Relaxed structures: KBiSSe

Films of KBiSSe with (11-20) faces were cut to different thicknesses. Each has the bulk's composition, and bare surfaces. The in-plane lattice was held at the bulk's, and all atoms relaxed.

The (11-20) surface of KBiSSe (R3m), 4.2 Å film, relaxed in HSE06:
8
Lattice="7.9518 0.0064 0 -2.2203 6.9211 0 0 0 15.0819" pbc="T T F"
K -1.093 3.559 6.378
Se 1.783 1.847 6.549
S 4.114 5.126 6.834
Bi 1.88 6.879 6.788
S 5.225 1.665 8.248
Bi 2.99 3.418 8.294
Se 0.672 5.308 8.533
K 0.017 0.098 8.704

The (11-20) surface of KBiSSe (R3m), 4.2 Å film, relaxed in PBEsol:
8
Lattice="7.8701 0.0001 0 -2.2029 6.8671 0 0 0 15.0819" pbc="T T F"
K -1.084 3.529 6.384
Se 1.738 1.812 6.545
S 4.095 5.097 6.819
Bi 1.853 6.827 6.793
S 5.196 1.664 8.263
Bi 2.955 3.393 8.289
Se 0.637 5.245 8.537
K 0.017 0.096 8.698

The (11-20) surface of KBiSSe (R3m), 4.2 Å film, relaxed in r2SCAN:
8
Lattice="7.9295 -0.0054 0 -2.2243 6.9338 0 0 0 15.0819" pbc="T T F"
K -1.093 3.569 6.352
Se 1.757 1.84 6.548
S 4.113 5.133 6.837
Bi 1.863 6.883 6.784
S 5.225 1.666 8.244
Bi 2.975 3.416 8.298
Se 0.645 5.307 8.534
K 0.019 0.102 8.73

The (11-20) surface of KBiSSe (R3m), 4.2 Å film, relaxed in r2SCAN+rVV10:
8
Lattice="7.8735 -0.0081 0 -2.2111 6.8924 0 0 0 15.0819" pbc="T T F"
K -1.084 3.552 6.335
Se 1.733 1.827 6.548
S 4.092 5.102 6.846
Bi 1.846 6.835 6.776
S 5.197 1.656 8.236
Bi 2.952 3.389 8.306
Se 0.627 5.273 8.534
K 0.022 0.106 8.747

The (11-20) surface of KBiSSe (R3m), 6.2 Å film, relaxed in HSE06:
12
Lattice="7.9518 0.0064 0 -2.2203 6.9211 0 0 0 17.1637" pbc="T T F"
K 6.728 3.471 6.266
S 4.178 5.459 6.393
Se 1.684 1.975 6.484
Bi 2.136 6.741 6.65
K 0.104 0.104 8.582
S 5.165 1.456 8.582
Bi 2.738 3.2 8.582
Se 0.717 5.272 8.582
Bi 2.136 6.741 10.513
Se 1.684 1.975 10.68
S 4.178 5.459 10.77
K 6.728 3.471 10.898

The (11-20) surface of KBiSSe (R3m), 6.2 Å film, relaxed in PBEsol:
12
Lattice="7.8701 0.0001 0 -2.2029 6.8671 0 0 0 17.1637" pbc="T T F"
K 6.683 3.428 6.298
Se 1.754 1.908 6.483
S 4.076 5.333 6.531
Bi 2.036 6.74 6.677
K 0.098 0.121 8.582
S 5.137 1.525 8.582
Bi 2.784 3.262 8.582
Se 0.629 5.203 8.582
Bi 2.036 6.74 10.487
S 4.076 5.333 10.633
Se 1.754 1.908 10.681
K 6.683 3.428 10.866

The (11-20) surface of KBiSSe (R3m), 6.2 Å film, relaxed in r2SCAN:
12
Lattice="7.9295 -0.0054 0 -2.2243 6.9338 0 0 0 17.1637" pbc="T T F"
K 6.694 3.458 6.284
S 4.164 5.451 6.411
Se 1.685 1.963 6.473
Bi 2.115 6.758 6.641
K 0.108 0.107 8.582
S 5.166 1.477 8.582
Bi 2.731 3.207 8.582
Se 0.68 5.277 8.582
Bi 2.115 6.758 10.523
Se 1.685 1.963 10.691
S 4.164 5.451 10.753
K 6.694 3.458 10.88

The (11-20) surface of KBiSSe (R3m), 6.2 Å film, relaxed in r2SCAN+rVV10:
12
Lattice="7.8735 -0.0081 0 -2.2111 6.8924 0 0 0 17.1637" pbc="T T F"
K 6.645 3.427 6.292
S 4.129 5.397 6.45
Se 1.692 1.948 6.474
Bi 2.08 6.723 6.647
K 0.109 0.116 8.582
S 5.135 1.481 8.582
Bi 2.732 3.211 8.582
Se 0.648 5.241 8.582
Bi 2.08 6.723 10.517
Se 1.692 1.948 10.689
S 4.129 5.397 10.714
K 6.645 3.427 10.872

The (11-20) surface of KBiSSe (R3m), 8.3 Å film, relaxed in HSE06:
16
Lattice="7.9518 0.0064 0 -2.2203 6.9211 0 0 0 19.2456" pbc="T T F"
K -1.126 3.517 6.138
Se 1.806 1.84 6.4
S 4.097 5.156 6.599
Bi 4.142 0.006 6.655
S 5.247 1.673 8.21
Bi 2.982 3.46 8.177
Se 0.644 5.278 8.325
K 0.017 0.051 8.528
K -1.093 3.511 10.717
Se 1.754 1.817 10.92
S 4.137 5.133 11.035
Bi 1.872 6.921 11.069
S 5.207 1.695 12.647
Bi 3.032 3.466 12.591
Se 0.695 5.301 12.846
K -0.016 0.057 13.108

The (11-20) surface of KBiSSe (R3m), 8.3 Å film, relaxed in PBEsol:
16
Lattice="7.8701 0.0001 0 -2.2029 6.8671 0 0 0 19.2456" pbc="T T F"
K 6.747 3.477 6.245
Se 1.772 1.81 6.47
S 4.068 5.125 6.638
Bi 4.099 0.016 6.739
Bi 2.956 3.442 8.274
S 5.207 1.66 8.353
Se 0.616 5.228 8.426
K 0.014 0.038 8.553
K -1.088 3.471 10.692
Se 1.717 1.795 10.82
S 4.106 5.093 10.892
Bi 4.057 0.009 10.972
Bi 2.998 3.45 12.506
S 5.17 1.691 12.608
Se 0.671 5.244 12.775
K 7.849 0.044 13.001

The (11-20) surface of KBiSSe (R3m), 8.3 Å film, relaxed in r2SCAN:
16
Lattice="7.9295 -0.0054 0 -2.2243 6.9338 0 0 0 19.2456" pbc="T T F"
K -1.128 3.517 6.14
Se 1.78 1.826 6.424
S 4.097 5.166 6.612
Bi 4.133 0.009 6.672
Bi 2.968 3.466 8.201
S 5.246 1.676 8.252
Se 0.618 5.279 8.342
K 0.014 0.042 8.578
K -1.098 3.509 10.668
Se 1.73 1.813 10.904
Bi 4.081 -0.001 11.045
S 4.134 5.143 10.993
S 5.209 1.7 12.634
Bi 3.021 3.476 12.573
Se 0.668 5.293 12.822
K -0.016 0.05 13.105

The (11-20) surface of KBiSSe (R3m), 8.3 Å film, relaxed in r2SCAN+rVV10:
16
Lattice="7.8735 -0.0081 0 -2.2111 6.8924 0 0 0 19.2456" pbc="T T F"
K -1.12 3.492 6.161
Se 1.753 1.811 6.463
S 4.078 5.137 6.638
Bi 4.106 0.012 6.694
Bi 2.947 3.448 8.241
S 5.217 1.664 8.292
Se 0.601 5.249 8.366
K 0.013 0.036 8.611
K -1.093 3.482 10.635
Se 1.707 1.803 10.88
Bi 4.053 0.001 11.004
S 4.112 5.11 10.953
S 5.183 1.69 12.608
Bi 3.001 3.458 12.551
Se 0.647 5.257 12.783
K -0.015 0.046 13.084

The (11-20) surface of KBiSSe (R3m), 10.4 Å film, relaxed in HSE06:
20
Lattice="7.9518 0.0064 0 -2.2203 6.9211 0 0 0 21.3275" pbc="T T F"
K 6.79 3.542 6.22
Se 1.709 1.94 6.438
S 4.073 5.251 6.54
Bi 2.081 6.795 6.692
S 5.224 1.601 8.37
Bi 2.871 3.327 8.369
K 0.06 0.081 8.49
Se 0.711 5.314 8.56
Se 1.723 1.94 10.664
K 6.716 3.441 10.664
S 4.149 5.349 10.664
Bi 2.09 6.801 10.664
K 0.06 0.081 12.838
Se 0.711 5.314 12.767
S 5.224 1.601 12.958
Bi 2.871 3.327 12.958
Bi 2.081 6.795 14.636
S 4.073 5.251 14.788
Se 1.709 1.94 14.89
K 6.79 3.542 15.107

The (11-20) surface of KBiSSe (R3m), 10.4 Å film, relaxed in PBEsol:
20
Lattice="7.8701 0.0001 0 -2.2029 6.8671 0 0 0 21.3275" pbc="T T F"
K 6.734 3.477 6.283
Se 1.779 1.85 6.471
S 4.016 5.188 6.596
Bi 1.968 6.827 6.75
Bi 2.905 3.39 8.419
K 0.044 0.057 8.52
S 5.196 1.615 8.479
Se 0.643 5.241 8.572
Se 1.736 1.853 10.664
K 6.681 3.416 10.664
S 4.066 5.219 10.664
Bi 1.973 6.815 10.664
K 0.044 0.057 12.807
S 5.196 1.615 12.848
Se 0.643 5.241 12.755
Bi 2.905 3.39 12.909
Bi 1.968 6.827 14.578
S 4.016 5.188 14.732
Se 1.779 1.85 14.857
K 6.734 3.477 15.044

The (11-20) surface of KBiSSe (R3m), 10.4 Å film, relaxed in r2SCAN:
20
Lattice="7.9295 -0.0054 0 -2.2243 6.9338 0 0 0 21.3275" pbc="T T F"
K 6.77 3.538 6.221
Se 1.71 1.917 6.425
S 4.063 5.25 6.542
Bi 2.061 6.819 6.687
S 5.224 1.608 8.396
Bi 2.859 3.334 8.366
K 0.061 0.079 8.498
Se 0.673 5.312 8.543
Se 1.704 1.921 10.664
K 6.694 3.45 10.664
S 4.132 5.337 10.664
Bi 2.064 6.818 10.664
K 0.061 0.079 12.829
Se 0.673 5.312 12.784
S 5.224 1.608 12.931
Bi 2.859 3.334 12.961
Bi 2.061 6.819 14.641
S 4.063 5.25 14.785
Se 1.71 1.917 14.902
K 6.77 3.538 15.107

The (11-20) surface of KBiSSe (R3m), 10.4 Å film, relaxed in r2SCAN+rVV10:
20
Lattice="7.8735 -0.0081 0 -2.2111 6.8924 0 0 0 21.3275" pbc="T T F"
K 6.725 3.508 6.237
Se 1.713 1.89 6.444
S 4.037 5.213 6.567
Bi 2.023 6.794 6.709
S 5.198 1.605 8.425
Bi 2.854 3.334 8.388
K 0.058 0.073 8.517
Se 0.645 5.274 8.556
Se 1.694 1.89 10.664
K 6.653 3.427 10.664
S 4.097 5.282 10.664
Bi 2.025 6.792 10.664
K 0.058 0.073 12.811
Se 0.645 5.274 12.771
S 5.198 1.605 12.903
Bi 2.854 3.334 12.939
Bi 2.023 6.794 14.619
S 4.037 5.213 14.76
Se 1.713 1.89 14.883
K 6.725 3.508 15.09
